Relaxed structures: Sr2AlNbO6

In Sr2AlNbO6, a fraction x of the Nb atoms was replaced by Ta. Every composition used one cell of 20 atoms with 2 of these sites, and the atoms and the lattice relaxed.

Sr4Al2TaNbO12 (I4/mmm), unstable to distortion according to a learned potential, relaxed in r2SCAN (VASP):
{"group": "I4/mmm", "cell": {"a": 5.561, "c": 15.603}, "sites": [["Al", "4e", 0, 0, 0.2498], ["Nb", "2b", 0, 0, 0.5], ["O", "4e", 0, 0, 0.1257], ["O", "4e", 0, 0, 0.3747], ["O", "8f", 0.25, 0.25, 0.25], ["O", "8h", 0.25, 0.25, 0.5], ["Sr", "8g", 0, 0.5, 0.1414], ["Ta", "2a", 0, 0, 0]]}

Sr4Al2TaNbO12 (I4/mmm), unstable to distortion according to a learned potential, relaxed in PBEsol (VASP):
{"group": "I4/mmm", "cell": {"a": 5.547, "c": 15.571}, "sites": [["Al", "4e", 0, 0, 0.2499], ["Nb", "2b", 0, 0, 0.5], ["O", "4e", 0, 0, 0.1258], ["O", "4e", 0, 0, 0.3746], ["O", "8f", 0.25, 0.25, 0.25], ["O", "8h", 0.2498, 0.2498, 0.5], ["Sr", "8g", 0, 0.5, 0.1416], ["Ta", "2a", 0, 0, 0]]}
